Relaxed structures: MnFeP2

Shear strain was applied to MnFeP2 between [001] and [100]. The strain is the decrease of the right angle between them, in hundredths of a radian. Indices refer to the conventional cell of the ordered crystal (Pmn21). Only the atoms relaxed in the strained cells.

MnFeP2 (Pmn21), +2.25% shear strain between [001] and [100], spin-polarized, relaxed in PBEsol (VASP):
{"group": "Pc", "cell": {"a": 2.949, "b": 5.181, "c": 6.429, "beta": 116.01}, "sites": [["Fe", "2a", 0.299, 0.2478, 0.3008], ["Mn", "2a", 0.2013, 0.2534, 0.6995], ["P", "2a", 0.5675, 0.4388, 0.0633], ["P", "2a", 0.9323, 0.059, 0.9365]]}

MnFeP2 (Pmn21), +4.5% shear strain between [001] and [100], spin-polarized, relaxed in PBEsol (VASP):
{"group": "Pc", "cell": {"a": 2.95, "b": 5.181, "c": 6.37, "beta": 114.98}, "sites": [["Fe", "2a", 0.297, 0.2479, 0.3007], ["Mn", "2a", 0.2032, 0.2533, 0.6996], ["P", "2a", 0.5718, 0.439, 0.0632], ["P", "2a", 0.928, 0.0588, 0.9365]]}

MnFeP2 (Pmn21), +6.75% shear strain between [001] and [100], spin-polarized, relaxed in PBEsol (VASP):
{"group": "Pc", "cell": {"a": 2.951, "b": 5.181, "c": 6.312, "beta": 113.94}, "sites": [["Fe", "2a", 0.2951, 0.2481, 0.3005], ["Mn", "2a", 0.2051, 0.2531, 0.6997], ["P", "2a", 0.5762, 0.4393, 0.0632], ["P", "2a", 0.9236, 0.0585, 0.9366]]}
